BiSbTe2Se2 (C2/m)

BiSbTe2Se2 was built from BiTeSe (C2/m) by making a 2 + 2 superlattice of Bi and Sb (001) planes (on the ordered crystal's own axes).

Structure relaxed by PBEsol in the program VASP. Also run on that structure: the hybrid HSE06 (PySCF). Relaxed separately: the machine-learned potential PET-MAD-S 1.6.

Computing times, on virtual CPUs of a shared Intel Xeon server
Method | k-points | One run
PBEsol (VASP) | 6×6×2 | not given
MVS (VASP) | 6×6×2 | not given
r2SCAN (VASP) | 6×6×2 | not given
B1WC (VASP) | 3×3×1 | not given
HSE06 (PySCF) | 3×3×1 | 53 min on 1 CPU
PET-MAD-S 1.6 | n/a | under 1 s on 1 CPU
One run is the wall time to compute the 12-atom cell from scratch, at fixed geometry with those k-points, plus any analysis of its bands, orbitals and charges, which differs between methods.

The cell's proportions changed by 32% as it relaxed. The HSE06 k-mesh misses a band edge, which was reached by a step of 0.30 eV along the PBEsol bands. Spin-orbit coupling is left out of the properties listed below, though the crystal holds Bi, Sb and Te.

Method | Band gap (eV) | Formation energy (eV/atom) | Volume per atom (Å³) | Harmonic-mean electron mass (m_e)
PBEsol | 0.30 | −0.159 | 32.10 | 0.200
HSE06 | 0.85 | n/a | n/a | n/a
PET-MAD-S 1.6 | n/a | −0.240 | 34.35 | n/a

In PBEsol the gap is indirect; the valence edge is mainly Te p; the conduction edge is mainly Te p. r2SCAN in the program VASP disagrees on the harmonic-mean electron mass, giving 0.300 m_e.

At 0 K, PBEsol finds it unstable against strain.

{"space_group": "C2/m (No. 12)", "abc_angstrom": [16.42, 4.245, 11.816], "angles": [90, 110.73, 90], "sites": [["Se", "4i", 0.2156, 0, 0.109], ["Se", "4i", 0.2137, 0, 0.614], ["Te", "4i", 0.4717, 0, 0.1221], ["Te", "4i", 0.5202, 0, 0.375], ["Sb", "4i", 0.8392, 0, 0.1272], ["Bi", "4i", 0.1588, 0, 0.3694]]}